Relaxed structures: SrBiS2F

Sheets with different numbers of (001) layers were taken from layered SrBiS2F, stacked as in the bulk. Each sheet stands free in vacuum, and its atoms and in-plane lattice relaxed.

SrBiS2F (P4/nmm), relaxed in optB88-vdW (CP2K):
{"group": "P4/nmm", "origin": 2, "cell": {"a": 4.083, "c": 14.017}, "sites": [["Bi", "2c", 0.25, 0.25, 0.3681], ["F", "2a", 0.25, 0.75, 0], ["S", "2c", 0.25, 0.25, 0.1886], ["S", "2c", 0.25, 0.25, 0.6099], ["Sr", "2c", 0.25, 0.25, 0.8971]]}

A sheet of SrBiS2F (P4/nmm), 1 layer, relaxed in optB88-vdW (CP2K):
10
Lattice="4.0691 0 0 0 4.0691 0 0 0 23.9664" pbc="T T F"
S 0 2.035 6.559
Bi 2.035 0 6.848
S 2.035 0 9.346
Sr 0 2.035 10.531
F 0 0 11.983
F 2.035 2.035 11.983
Sr 2.035 0 13.435
S 0 2.035 14.62
Bi 0 2.035 17.119
S 2.035 0 17.407

A sheet of SrBiS2F (P4/nmm), 2 layers, relaxed in optB88-vdW (CP2K):
20
Lattice="4.079 0 0 0 4.079 0 0 0 37.9437" pbc="T T F"
S 0 2.039 6.594
Bi 2.039 0 6.869
S 2.039 0 9.365
Sr 0 2.039 10.542
F 0 0 11.99
F 2.039 2.039 11.99
Sr 2.039 0 13.431
S 0 2.039 14.623
Bi 0 2.039 17.136
S 2.039 0 17.434
S 0 2.039 20.51
Bi 2.039 0 20.808
S 2.039 0 23.321
Sr 0 2.039 24.512
F 0 0 25.954
F 2.039 2.039 25.954
Sr 2.039 0 27.401
S 0 2.039 28.578
Bi 0 2.039 31.075
S 2.039 0 31.35
